In2PbHfO4 (P-3m1)

This crystal was modelled from Ag2PbHfO4 (P-3m1; itself made from ScAgO2 by substitution) by replacing Ag by In.

PBEsol: plane-wave DFT, gave the structure
MACE-MPA-0: machine-learned potential, relaxed for itself
r2SCAN: meta-GGA DFT, relaxed for itself

Computing times, on virtual CPUs of a shared Intel Xeon (Granite Rapids) server
Method | k-points | One run
PBEsol | 12×12×3 | 69 s on 1 CPU
r2SCAN | 12×12×3 | 93 s on 1 CPU
MACE-MPA-0 | n/a | under 1 s on 1 CPU
One run is the wall time to compute the 8-atom cell from scratch, at fixed geometry with those k-points, plus any analysis of its bands, orbitals and charges, which differs between methods.

An atom moved by 1.0 Å as the cell relaxed, so its bonds may not be those that it was built with. The cell's proportions changed by 43% as it relaxed. The density of states is a broadened average over interpolated bands, and can be 20% or more from the value at the Fermi level itself.

Formation energy (eV/atom): PBEsol gives −1.596, MACE-MPA-0 gives −1.786, r2SCAN gives −1.730
Volume per atom (Å³): PBEsol gives 20.37, MACE-MPA-0 gives 22.56, r2SCAN gives 19.15
Bulk modulus (GPa): MACE-MPA-0 gives 30
Density of states at E_F (states/eV per atom): PBEsol gives 0.27, r2SCAN gives 0.26

It has no band gap in PBEsol, and the states at the Fermi level are mainly O p and In p.

At 0 K, MACE-MPA-0 finds it unstable, with imaginary vibration in a supercell of 32 atoms (down to 32i cm⁻¹).

The crystal is trigonal (P-3m1). Its primitive cell in extended XYZ format, in Å:
8
Lattice="3.3079 0 0 -1.6539 2.8647 0 0 0 17.2005" pbc="T T T"
O 0 1.91 7.678
O 1.654 0.955 15.769
O 0 1.91 1.431
O 1.654 0.955 9.522
In 1.654 0.955 13.677
In 0 1.91 3.523
Hf 0 0 8.6
Pb 0 0 0